Orthorhombic NiPt3S4 from first principles

This crystal was modelled from PtS (P42/mmc) by replacing 25% of the Pt by Ni in an ordered pattern.

How was it computed?
The geometry is from r2SCAN (VASP, 450 eV cutoff) under symmetry constraints. Single-point runs followed with the hybrid HSE06 (VASP). Values from PBEsol (VASP) follow a separate relaxation.

Computing times, on virtual CPUs of a shared Intel Xeon server
Method | k-points | One run
r2SCAN (VASP) | 9×9×9 | not given
PBEsol (VASP) | 9×9×9 | not given
TASK (VASP) | 9×9×9 | not given
HSE06 (VASP) | 5×5×5 | not given
PBEsol+DMFT (w2dynamics) | 8×8×8 | 9.1 min on 8 CPUs
One run is the wall time to compute the 8-atom cell from scratch, at fixed geometry with those k-points, plus any analysis of its bands, orbitals and charges, which differs between methods. DMFT's k-points and times are for primitive cells, which can have fewer atoms, and one run covers its bands and all the iterations of its loop.

The properties listed below are for a state with no moment on Ni. Spin-orbit coupling is left out of the properties listed below, though the crystal holds Pt. The formation energy's elemental references include the S8 molecule.

Where are the atoms?
data_NiPt3S4
_symmetry_space_group_name_H-M 'Fmmm'
_symmetry_Int_Tables_number 69
_cell_length_a 6.794
_cell_length_b 6.985
_cell_length_c 12.095
_cell_angle_alpha 90
_cell_angle_beta 90
_cell_angle_gamma 90
loop_
_atom_site_label
_atom_site_fract_x
_atom_site_fract_y
_atom_site_fract_z
S1 0.2418 0 0.1233
Ni1 0 0 0
Pt1 0 0 0.5
Pt2 0.25 0.25 0.25

Ni has 4 S at 2.22 Å; Pt has 4 S at 2.30 to 2.32 Å.

What does the calculation predict?
Band gap (eV): r2SCAN gives 0.03, HSE06 gives 1.24, PBEsol gives 0.00
Formation energy (eV/atom): r2SCAN gives −0.514, PBEsol gives −0.428
Volume per atom (Å³): r2SCAN gives 17.93, PBEsol gives 17.55

The r2SCAN gap is so narrow that the bands may be crossed or inverted. Dynamical mean-field theory (PBEsol+DMFT in w2dynamics; U = 8.5 eV and J = 0.93 eV on Ni d; a static U of 3 eV on S p) describes the paramagnet at 600 K. Such results depend on U and J, and some true Mott insulators stay metals. The paramagnet is a Fermi liquid. It has a mass enhancement of 1.2 and no large unscreened d moment.

What is known of its stability?
At 0 K, the machine-learned potential PET-OMat-S finds no imaginary vibration in a supercell of 64 atoms. Its r2SCAN energy of mixing from PtS and NiS in the P42/mmc structure is +9 meV/atom.